Relaxed structures: MgCdPbZnSe4

A uniaxial stress strained MgCdPbZnSe4 along [110]. Positive strain is tensile. The atoms and the rest of the lattice relaxed, so that the only stress is the imposed one.

MgCdPbZnSe4 (I-4), relaxed in r2SCAN (our DFT code):
{"group": "I-4", "cell": {"a": 6.264, "c": 11.727}, "sites": [["Cd", "2d", 0, 0.5, 0.75], ["Mg", "2c", 0, 0.5, 0.25], ["Pb", "2a", 0, 0, 0], ["Se", "8g", 0.211, 0.7773, 0.3689], ["Zn", "2b", 0, 0, 0.5]]}

MgCdPbZnSe4 (I-4), relaxed in vdW-DF2 (VASP):
{"group": "I-4", "cell": {"a": 6.428, "c": 12.28}, "sites": [["Cd", "2d", 0, 0.5, 0.75], ["Mg", "2c", 0, 0.5, 0.25], ["Pb", "2a", 0, 0, 0], ["Se", "8g", 0.2093, 0.7713, 0.3685], ["Zn", "2b", 0, 0, 0.5]]}

MgCdPbZnSe4 (I-4), -1% uniaxial strain along [110], relaxed in r2SCAN (our DFT code):
{"group": "C2", "cell": {"a": 8.77, "b": 11.756, "c": 6.253, "beta": 134.5}, "sites": [["Cd", "2b", 0, 0.7498, 0.5], ["Mg", "2b", 0, 0.2494, 0.5], ["Pb", "2a", 0, 0.9973, 0], ["Se", "4c", 0.2094, 0.3698, 0.431], ["Se", "4c", 0.2239, 0.6319, 0.0113], ["Zn", "2a", 0, 0.5001, 0]]}

MgCdPbZnSe4 (I-4), -1% uniaxial strain along [110], relaxed in PBEsol (our DFT code):
{"group": "C2", "cell": {"a": 8.701, "b": 11.732, "c": 6.204, "beta": 134.53}, "sites": [["Cd", "2b", 0, 0.7499, 0.5], ["Mg", "2b", 0, 0.2493, 0.5], ["Pb", "2a", 0, 0.9975, 0], ["Se", "4c", 0.2111, 0.3701, 0.4317], ["Se", "4c", 0.2225, 0.6315, 0.0082], ["Zn", "2a", 0, 0.5001, 0]]}

MgCdPbZnSe4 (I-4), -1% uniaxial strain along [110], relaxed in vdW-DF2 (VASP):
{"group": "C2", "cell": {"a": 8.999, "b": 12.337, "c": 6.407, "beta": 134.59}, "sites": [["Cd", "2b", 0, 0.7499, 0.5], ["Mg", "2b", 0, 0.2495, 0.5], ["Pb", "2a", 0, 0.9983, 0], ["Se", "4c", 0.2083, 0.3691, 0.4364], ["Se", "4c", 0.2294, 0.6321, 0.0192], ["Zn", "2a", 0, 0.4999, 0]]}

MgCdPbZnSe4 (I-4), +1% uniaxial strain along [110], relaxed in r2SCAN (our DFT code):
{"group": "C2", "cell": {"a": 8.804, "b": 11.684, "c": 6.275, "beta": 134.53}, "sites": [["Cd", "2b", 0, 0.2501, 0.5], ["Mg", "2b", 0, 0.7506, 0.5], ["Pb", "2a", 0, 0.0026, 0], ["Se", "4c", 0.2095, 0.6303, 0.4312], ["Se", "4c", 0.2238, 0.368, 0.0113], ["Zn", "2a", 0, 0.4999, 0]]}

MgCdPbZnSe4 (I-4), +1% uniaxial strain along [110], relaxed in PBEsol (our DFT code):
{"group": "C2", "cell": {"a": 8.739, "b": 11.652, "c": 6.228, "beta": 134.55}, "sites": [["Cd", "2b", 0, 0.2501, 0.5], ["Mg", "2b", 0, 0.7507, 0.5], ["Pb", "2a", 0, 0.0025, 0], ["Se", "4c", 0.2113, 0.63, 0.432], ["Se", "4c", 0.2224, 0.3684, 0.0082], ["Zn", "2a", 0, 0.5, 0]]}

MgCdPbZnSe4 (I-4), +1% uniaxial strain along [110], relaxed in vdW-DF2 (VASP):
{"group": "C2", "cell": {"a": 9.056, "b": 12.219, "c": 6.447, "beta": 134.59}, "sites": [["Cd", "2b", 0, 0.2501, 0.5], ["Mg", "2b", 0, 0.7505, 0.5], ["Pb", "2a", 0, 0.0017, 0], ["Se", "4c", 0.2085, 0.631, 0.4366], ["Se", "4c", 0.2294, 0.3678, 0.019], ["Zn", "2a", 0, 0.5001, 0]]}

MgCdPbZnSe4 (I-4), +2% uniaxial strain along [110], relaxed in r2SCAN (our DFT code):
{"group": "C2", "cell": {"a": 8.753, "b": 11.629, "c": 6.288, "beta": 134.07}, "sites": [["Cd", "2b", 0, 0.2503, 0.5], ["Mg", "2b", 0, 0.7512, 0.5], ["Pb", "2a", 0, 0.0052, 0], ["Se", "4c", 0.2083, 0.6295, 0.4291], ["Se", "4c", 0.225, 0.3673, 0.0108], ["Zn", "2a", 0, 0.4998, 0]]}

MgCdPbZnSe4 (I-4), +2% uniaxial strain along [110], relaxed in PBEsol (our DFT code):
{"group": "C2", "cell": {"a": 8.694, "b": 11.591, "c": 6.243, "beta": 134.11}, "sites": [["Cd", "2b", 0, 0.2502, 0.5], ["Mg", "2b", 0, 0.7514, 0.5], ["Pb", "2a", 0, 0.0049, 0], ["Se", "4c", 0.2101, 0.6292, 0.4301], ["Se", "4c", 0.2234, 0.3676, 0.0076], ["Zn", "2a", 0, 0.4999, 0]]}

MgCdPbZnSe4 (I-4), +2% uniaxial strain along [110], relaxed in vdW-DF2 (VASP):
{"group": "C2", "cell": {"a": 9.022, "b": 12.152, "c": 6.466, "beta": 134.19}, "sites": [["Cd", "2b", 0, 0.2501, 0.5], ["Mg", "2b", 0, 0.751, 0.5], ["Pb", "2a", 0, 0.0035, 0], ["Se", "4c", 0.2076, 0.6303, 0.4351], ["Se", "4c", 0.2302, 0.3672, 0.0187], ["Zn", "2a", 0, 0.5002, 0]]}

MgCdPbZnSe4 (I-4), +2% uniaxial strain along [110], other dimensions held, relaxed in r2SCAN (our DFT code):
{"group": "C2", "cell": {"a": 8.858, "b": 11.728, "c": 6.327, "beta": 134.43}, "sites": [["Cd", "2b", 0, 0.2499, 0.5], ["Mg", "2b", 0, 0.7493, 0.5], ["Pb", "2a", 0, 0.997, 0], ["Se", "4c", 0.2132, 0.6319, 0.9892], ["Se", "4c", 0.2216, 0.37, 0.4313], ["Zn", "2a", 0, 0.5, 0]]}

MgCdPbZnSe4 (I-4), +2% uniaxial strain along [110], other dimensions held, relaxed in PBEsol (our DFT code):
{"group": "C2", "cell": {"a": 8.789, "b": 11.7, "c": 6.277, "beta": 134.43}, "sites": [["Cd", "2b", 0, 0.2499, 0.5], ["Mg", "2b", 0, 0.7492, 0.5], ["Pb", "2a", 0, 0.9971, 0], ["Se", "4c", 0.215, 0.6316, 0.9924], ["Se", "4c", 0.2205, 0.3704, 0.4321], ["Zn", "2a", 0, 0.4999, 0]]}

MgCdPbZnSe4 (I-4), +2% uniaxial strain along [110], other dimensions held, relaxed in vdW-DF2 (VASP):
{"group": "C2", "cell": {"a": 9.09, "b": 12.28, "c": 6.492, "beta": 134.43}, "sites": [["Cd", "2b", 0, 0.25, 0.5], ["Mg", "2b", 0, 0.7493, 0.5], ["Pb", "2a", 0, 0.9976, 0], ["Se", "4c", 0.2112, 0.6322, 0.9812], ["Se", "4c", 0.228, 0.3694, 0.4365], ["Zn", "2a", 0, 0.4998, 0]]}
